Relaxed structures: La2FeAlO6

In La2FeAlO6, every Al atom was replaced by Sc or Ga. Each began in the structure of La2FeAlO6, and the atoms and the lattice relaxed within its symmetry.

La2FeScO6 (P4/mmm), held on the lattice of La2FeAlO6, spin-polarized, relaxed in PBEsol:
{"group": "P4/mmm", "cell": {"a": 3.775, "c": 7.61}, "sites": [["Fe", "1a", 0, 0, 0], ["La", "2h", 0.5, 0.5, 0.2424], ["O", "2e", 0, 0.5, 0.5], ["O", "2f", 0, 0.5, 0], ["O", "2g", 0, 0, 0.2385], ["Sc", "1b", 0, 0, 0.5]]}
